Relaxed structures: CaPdAl6

In CaPdAl6, one Pd atom in 4 was replaced by Cu or In. All runs used one cell of 32 atoms, in which the atoms and the lattice relaxed.

CaPdAl6 (P4/mmm), relaxed in r2SCAN:
{"group": "P4/mmm", "cell": {"a": 4.23, "c": 8.626}, "sites": [["Al", "2h", 0.5, 0.5, 0.1475], ["Al", "4i", 0, 0.5, 0.3336], ["Ca", "1a", 0, 0, 0], ["Pd", "1b", 0, 0, 0.5]]}

Cu substituting for Pd in CaPdAl6 (P4/mmm), 1 in 4, relaxed in r2SCAN:
{"group": "I4/mmm", "cell": {"a": 8.419, "c": 17.285}, "sites": [["Al", "16m", 0.2485, 0.2485, 0.1762], ["Al", "16n", 0, 0.2463, 0.0824], ["Al", "16n", 0, 0.2503, 0.4165], ["Ca", "4d", 0, 0.5, 0.25], ["Ca", "4e", 0, 0, 0.2555], ["Cu", "2a", 0, 0, 0], ["Pd", "2b", 0, 0, 0.5], ["Pd", "4c", 0, 0.5, 0]]}

Cu substituting for Pd in CaPdAl6 (P4/mmm), 1 in 4, relaxed in PBEsol:
{"group": "I4/mmm", "cell": {"a": 8.358, "c": 17.342}, "sites": [["Al", "16m", 0.2482, 0.2482, 0.1769], ["Al", "16n", 0, 0.2465, 0.0825], ["Al", "16n", 0, 0.2504, 0.4164], ["Ca", "4d", 0, 0.5, 0.25], ["Ca", "4e", 0, 0, 0.2563], ["Cu", "2a", 0, 0, 0], ["Pd", "2b", 0, 0, 0.5], ["Pd", "4c", 0, 0.5, 0]]}

In substituting for Pd in CaPdAl6 (P4/mmm), 1 in 4, relaxed in r2SCAN:
{"group": "I4/mmm", "cell": {"a": 8.537, "c": 17.392}, "sites": [["Al", "16m", 0.2477, 0.2477, 0.3235], ["Al", "16n", 0, 0.2473, 0.4171], ["Al", "16n", 0, 0.2687, 0.0893], ["Ca", "4d", 0, 0.5, 0.25], ["Ca", "4e", 0, 0, 0.248], ["In", "2a", 0, 0, 0], ["Pd", "2b", 0, 0, 0.5], ["Pd", "4c", 0, 0.5, 0]]}

In substituting for Pd in CaPdAl6 (P4/mmm), 1 in 4, relaxed in PBEsol:
{"group": "I4/mmm", "cell": {"a": 8.486, "c": 17.411}, "sites": [["Al", "16m", 0.2471, 0.2471, 0.3229], ["Al", "16n", 0, 0.2472, 0.4171], ["Al", "16n", 0, 0.2682, 0.0896], ["Ca", "4d", 0, 0.5, 0.25], ["Ca", "4e", 0, 0, 0.2474], ["In", "2a", 0, 0, 0], ["Pd", "2b", 0, 0, 0.5], ["Pd", "4c", 0, 0.5, 0]]}
